Li2Ga2Se3S (C2)

Li2Ga2Se3S was derived from CuGaS2 (I-42d) by replacing Cu by Li, then replacing 75% of the S by Se in an ordered pattern.

r2SCAN: meta-GGA DFT (our DFT code), gave the structure
HSE06: hybrid DFT (our DFT code), at the r2SCAN geometry
PBEsol: plane-wave DFT (our DFT code), relaxed for itself

Computing times, on virtual CPUs of a shared AMD EPYC server
Method | k-points | One run
r2SCAN (our DFT code) | 7×7×7 | 3.1 min on 1 CPU
PBEsol (our DFT code) | 7×7×7 | 2 min on 1 CPU
TASK (GPAW) | 7×7×7 | not given
HSE06 (our DFT code) | 4×4×4 | 78 s on 2 CPUs
One run is the wall time to compute the 8-atom cell from scratch, at fixed geometry with those k-points, plus any analysis of its bands, orbitals and charges, which differs between methods.

The formation energy's elemental references include the S8 molecule.

The crystal is monoclinic (C2). Its primitive cell in fractional coordinates:
a, b, c = 6.708, 6.762, 6.762 Å; α, β, γ = 128.92°, 129.31°, 75°
Se 0.6104 0.6207 0.4812
Se 0.375 0.8518 0.9768
Se 0.1396 0.1208 0.5103
S 0.875 0.4011 0.0261
Li 0.7546 0.2529 0.5214
Li 0.9954 0.0168 0.9983
Ga 0.243 0.7414 0.4875
Ga 0.507 0.4946 0.9984

Li has 1 S at 2.44 and 3 Se at 2.54 to 2.56 Å; Ga has 1 S at 2.30 and 3 Se at 2.41 Å.

At 0 K, r2SCAN finds no imaginary vibration at the zone centre. Its r2SCAN energy of mixing from LiGaS2 and LiGaSe2 in the I-42d structure is +3 meV/atom.

Property | r2SCAN | HSE06 | PBEsol
Band gap (eV) | 2.89 | 3.39 | 2.29
Formation energy (eV/atom) | −1.095 | n/a | −0.925
Volume per atom (Å³) | 22.45 | n/a | 22.13
Mean static permittivity | 7.9 | n/a | 8.5
Bulk modulus (GPa) | n/a | n/a | 40
Harmonic-mean electron mass (m_e) | 0.298 | n/a | 0.254

In r2SCAN the gap is direct; the valence edge is mainly Se p. TASK in the program GPAW disagrees on the harmonic-mean electron mass, giving 0.479 m_e.